Monoclinic MgCdZnTeSe2 from first principles

This crystal was derived from MgCdZnS3 (R3m; itself made from ZnS by substitution) by replacing S by Te, then replacing 66.7% of the Te by Se in an ordered pattern.

How was it computed?
We optimised the atoms and lattice with plane-wave r2SCAN in our DFT code, keeping the symmetry. We then ran the hybrid HSE06 (VASP) on the result. For comparison we relaxed it with PBEsol (our DFT code).

Computing times, on virtual CPUs of a shared Intel Xeon server
Method | k-points | One run
r2SCAN (our DFT code) | 6×4×2 | 5.2 min on 2 CPUs
PBEsol (our DFT code) | 6×4×2 | 4 min on 2 CPUs
r2SCAN-L (VASP) | 6×4×2 | not given
r2SCAN+rVV10 (our DFT code) | 6×4×2 | 3.2 min on 1 CPU
HSE06 (VASP) | 3×2×1 | not given
DSH+SOC (our DFT code) | 3×2×1 | 7.6 min on 4 CPUs
One run is the wall time to compute the 12-atom cell from scratch, at fixed geometry with those k-points, plus any analysis of its bands, orbitals and charges, which differs between methods. One run of DSH+SOC (our DFT code) leaves out the run for its permittivity.

Spin-orbit coupling is left out of the properties listed below, though the crystal holds Te.

Where are the atoms?
Monoclinic, Pm (No. 6), with a = 7.422 Å, b = 4.291 Å, c = 10.840 Å, β = 103.2°
Mg 1b (0.960, 1/2, 0.3286), 1a (0.428, 0, 0.3388)
Se 1a (0.081, 0, 0.2438), 1b (0.032, 1/2, 0.5739), 1a (0.521, 0, 0.5808), 1a (0.307, 0, 0.9273)
Te 1b (0.580, 1/2, 0.2443), 1b (0.811, 1/2, 0.9248)
Zn 1a (0.016, 0, 0.0084), 1b (0.486, 1/2, 0.9960)
Cd 1a (0.220, 0, 0.6755), 1b (0.724, 1/2, 0.6577)

What does the calculation predict?
Band gap (eV): r2SCAN gives 1.51, HSE06 gives 1.98, PBEsol gives 0.94
Formation energy (eV/atom): r2SCAN gives −0.895, PBEsol gives −0.692
Volume per atom (Å³): r2SCAN gives 28.01, PBEsol gives 27.48
Bulk modulus (GPa): PBEsol gives 49

In r2SCAN the gap is direct in this ordered cell; the valence edge is mainly Te p and Se p.

What is known of its stability?
At 0 K, r2SCAN finds no imaginary vibration at the zone centre. Its r2SCAN energy of mixing from MgCdZnTe3 and MgCdZnSe3 in the R3m structure is +12 meV/atom.